Relaxed structures: PbSn2C3

A uniaxial stress strained PbSn2C3 along [0001]. Positive strain is tensile. Indices refer to the conventional cell of the ordered crystal (P3m1). On the cubic axes of the simpler crystal in which Sn and Pb aren't told apart, [0001] is of the type <111>. The atoms and the rest of the lattice relaxed, so that the only stress is the imposed one.

PbSn2C3 (P3m1), -1% uniaxial strain along [0001], relaxed in PBEsol (GPAW):
{"group": "P3m1", "cell": {"a": 3.612, "c": 8.755}, "sites": [["C", "1a", 0, 0, 0.3245], ["C", "1b", "1/3", "2/3", 0.9992], ["C", "1c", "2/3", "1/3", 0.6747], ["Pb", "1a", 0, 0, 0.5838], ["Sn", "1b", "1/3", "2/3", 0.2473], ["Sn", "1c", "2/3", "1/3", 0.9205]]}

PbSn2C3 (P3m1), -2% uniaxial strain along [0001], relaxed in PBEsol (GPAW):
{"group": "P3m1", "cell": {"a": 3.619, "c": 8.667}, "sites": [["C", "1a", 0, 0, 0.324], ["C", "1b", "1/3", "2/3", 0.9985], ["C", "1c", "2/3", "1/3", 0.674], ["Pb", "1a", 0, 0, 0.5845], ["Sn", "1b", "1/3", "2/3", 0.248], ["Sn", "1c", "2/3", "1/3", 0.9211]]}

PbSn2C3 (P3m1), -3% uniaxial strain along [0001], relaxed in PBEsol (GPAW):
{"group": "P3m1", "cell": {"a": 3.626, "c": 8.578}, "sites": [["C", "1a", 0, 0, 0.3234], ["C", "1b", "1/3", "2/3", 0.9978], ["C", "1c", "2/3", "1/3", 0.6732], ["Pb", "1a", 0, 0, 0.5853], ["Sn", "1b", "1/3", "2/3", 0.2487], ["Sn", "1c", "2/3", "1/3", 0.9217]]}

PbSn2C3 (P3m1), -3% uniaxial strain along [0001], other dimensions held, relaxed in PBEsol (GPAW):
{"group": "P3m1", "cell": {"a": 3.605, "c": 8.578}, "sites": [["C", "1a", 0, 0, 0.3236], ["C", "1b", "1/3", "2/3", 0.998], ["C", "1c", "2/3", "1/3", 0.6735], ["Pb", "1a", 0, 0, 0.5849], ["Sn", "1b", "1/3", "2/3", 0.2484], ["Sn", "1c", "2/3", "1/3", 0.9215]]}
